Relaxed structures: NbW3B4

In NbW3B4, one B atom in 12 (site 3 of 3) was replaced by C or N. All runs used one cell of 24 atoms, in which the atoms and the lattice relaxed.

NbW3B4 (Amm2), relaxed in PBE (Quantum ESPRESSO):
{"group": "Amm2", "cell": {"a": 6.21, "b": 3.212, "c": 8.571}, "sites": [["B", "2a", 0, 0, 0.56], ["B", "2b", 0.5, 0, 0.5607], ["B", "4c", 0.2517, 0, 0.4408], ["Nb", "2a", 0, 0, 0.8539], ["W", "2b", 0.5, 0, 0.8548], ["W", "4c", 0.2536, 0, 0.1445]]}

C substituting for B (site 3 of 3) in NbW3B4 (Amm2), 1 in 12, relaxed in PBE (Quantum ESPRESSO):
24
Lattice="-6.1836 0 0.0008 -0.0006 4.8141 4.2889 0.0006 4.8141 -4.2889" pbc="T T T"
W -3.089 4.814 -3.034
Nb 0 4.814 -3.029
W -4.614 3.196 -1.24
W -1.567 3.197 -1.237
W -4.614 6.432 -1.24
W -1.567 6.431 -1.237
B -6.182 1.602 -0.505
B -3.095 1.6 -0.51
B -3.088 4.814 -0.536
B 0 4.814 -0.53
B -6.182 8.026 -0.505
B -3.095 8.028 -0.51
C -1.543 4.814 0.433
B -4.628 1.613 0.526
B -1.558 1.602 0.519
B -4.627 4.814 0.498
B -4.628 8.015 0.526
B -1.558 8.026 0.519
W -3.079 3.227 1.239
Nb -0.02 3.228 1.245
W -3.079 6.402 1.239
Nb -0.02 6.4 1.245
W -4.617 4.814 3.061
W -1.57 4.814 3.075

N substituting for B (site 3 of 3) in NbW3B4 (Amm2), 1 in 12, relaxed in PBE (Quantum ESPRESSO):
24
Lattice="-6.1742 0 0.003 -0.0021 4.7498 4.4208 0.0021 4.7498 -4.4208" pbc="T T T"
Nb -6.157 4.75 -3.138
W -3.099 4.75 -3.14
W -4.609 3.1 -1.372
W -4.609 6.4 -1.372
W -1.559 3.16 -1.332
W -1.559 6.34 -1.332
B -6.134 4.75 -0.713
B -3.102 4.75 -0.723
B -6.17 1.596 -0.512
B -3.092 1.612 -0.489
B -6.17 7.904 -0.512
B -3.092 7.887 -0.489
B -4.618 4.75 0.311
B -4.627 1.601 0.501
B -1.558 1.637 0.538
B -4.627 7.898 0.501
B -1.558 7.862 0.538
W -3.055 3.28 1.194
Nb -0.035 3.262 1.219
W -3.055 6.22 1.194
Nb -0.035 6.238 1.219
N -1.574 4.75 1.412
W -4.603 4.75 3.17
W -1.57 4.75 3.367
